Relaxed structures: MnAlSi

In MnAlSi, a fraction x of the Si atoms was replaced by Ge. Every composition used one cell of 9 atoms with 3 of these sites, and the atoms and the lattice relaxed.

MnAlSi (I4mm), relaxed in r2SCAN (VASP):
{"group": "I4mm", "cell": {"a": 2.998, "c": 7.918}, "sites": [["Al", "2a", 0, 0, 0.673], ["Mn", "2a", 0, 0, 0.0004], ["Si", "2a", 0, 0, 0.3582]]}

MnAlSi (started in I4mm), relaxed in TM (VASP):
{"group": "Fmm2", "cell": {"a": 4.237, "b": 4.238, "c": 7.906}, "sites": [["Al", "4a", 0, 0, 0.3264], ["Mn", "4a", 0, 0, 0.9996], ["Si", "4a", 0, 0, 0.6424]]}

Mn3Al3Si2Ge (Fmm2), relaxed in PBEsol (VASP):
{"group": "Fmm2", "cell": {"a": 4.287, "b": 12.86, "c": 7.958}, "sites": [["Al", "4a", 0, 0, 0.9945], ["Al", "8c", 0, 0.1688, 0.4934], ["Ge", "4a", 0, 0, 0.3141], ["Mn", "4a", 0, 0, 0.665], ["Mn", "8c", 0, 0.1679, 0.1653], ["Si", "8c", 0, 0.167, 0.8072]]}

Mn3Al3SiGe2 (Fmm2), relaxed in PBEsol (VASP):
{"group": "Fmm2", "cell": {"a": 4.329, "b": 12.987, "c": 7.982}, "sites": [["Al", "4a", 0, 0, 0.6731], ["Al", "8c", 0, 0.1642, 0.1721], ["Ge", "8c", 0, 0.1667, 0.8535], ["Mn", "4a", 0, 0, 0.0032], ["Mn", "8c", 0, 0.1653, 0.5035], ["Si", "4a", 0, 0, 0.3604]]}

Mn3Al3SiGe2 (Fmm2), relaxed in TM (VASP):
{"group": "Fmm2", "cell": {"a": 4.326, "b": 12.978, "c": 7.95}, "sites": [["Al", "4a", 0, 0, 0.6737], ["Al", "8c", 0, 0.1632, 0.1715], ["Ge", "8c", 0, 0.1682, 0.8517], ["Mn", "4a", 0, 0, 0.0017], ["Mn", "8c", 0, 0.1655, 0.5066], ["Si", "4a", 0, 0, 0.3598]]}

MnAlGe (I4mm), relaxed in r2SCAN (VASP):
{"group": "I4mm", "cell": {"a": 3.094, "c": 7.993}, "sites": [["Al", "2a", 0, 0, 0.3286], ["Ge", "2a", 0, 0, 0.646], ["Mn", "2a", 0, 0, 0.9938]]}

MnAlGe (started in I4mm), relaxed in TM (VASP):
{"group": "Fmm2", "cell": {"a": 4.365, "b": 4.369, "c": 7.972}, "sites": [["Al", "4a", 0, 0, 0.3282], ["Ge", "4a", 0, 0, 0.6475], ["Mn", "4a", 0, 0, 0.9927]]}
